Monoclinic VTaTe4 from first principles

This crystal was built from VPtTe4 (P2/m; itself made from PtSe2 by substitution) by replacing Pt by Ta.

VASP relaxed the cell in PBEsol, with PBE PAW potentials (V_sv, Te, Ta_pv), a 500 eV cutoff, Gaussian smearing of 0.1 eV. That geometry also served for TPSS (VASP). A copy was also relaxed with the machine-learned potential PET-OMat-S.

Computing times, on virtual CPUs of a shared server
Method | k-points | One run
PBEsol (VASP) | 6×9×5 | 4.9 min on 2 CPUs
TPSS (VASP) | 6×9×5 | 9.5 min on 6 CPUs
PET-OMat-S | n/a | under 1 s on 1 CPU
One run is the wall time to compute the 6-atom cell from scratch, at fixed geometry with those k-points, plus any analysis of its bands, orbitals and charges, which differs between methods.

The cell's proportions changed by 29% as it relaxed. The density of states is a broadened average over interpolated bands, and can be 20% or more from the value at the Fermi level itself. Bulk VTaTe4 was computed with parallel spins. At its relaxed geometry under PBEsol, one antiparallel start ends about 45 meV per magnetic atom higher, and no other order was tried.

The crystal is monoclinic (P2/m). Its primitive cell in POSCAR format:
VTaTe4
1.0
6.647 0 0.0553
0 3.6189 0
-0.0536 0 6.2855
V Te Ta
1 4 1
Direct
0 0 0
0.26 0.5 0.841
0.7309 0 0.6742
0.2691 0 0.3258
0.74 0.5 0.159
0 0.5 0.5

At 0 K, PET-OMat-S finds no imaginary vibration in a supercell of 24 atoms.

Property | Method and value
Formation energy (eV/atom) | PBEsol gives −0.320, PET-OMat-S gives −0.341
Spin moment per atom (μB) | PBEsol gives 0.21, TPSS gives 0.25
Volume per atom (Å³) | PBEsol gives 25.20, PET-OMat-S gives 29.09
Bulk modulus (GPa) | PET-OMat-S gives 15
Density of states at E_F (states/eV per atom) | PBEsol gives 0.59, TPSS gives 0.50

It has no band gap in PBEsol, and the states at the Fermi level are mainly V d, Te p and Ta d.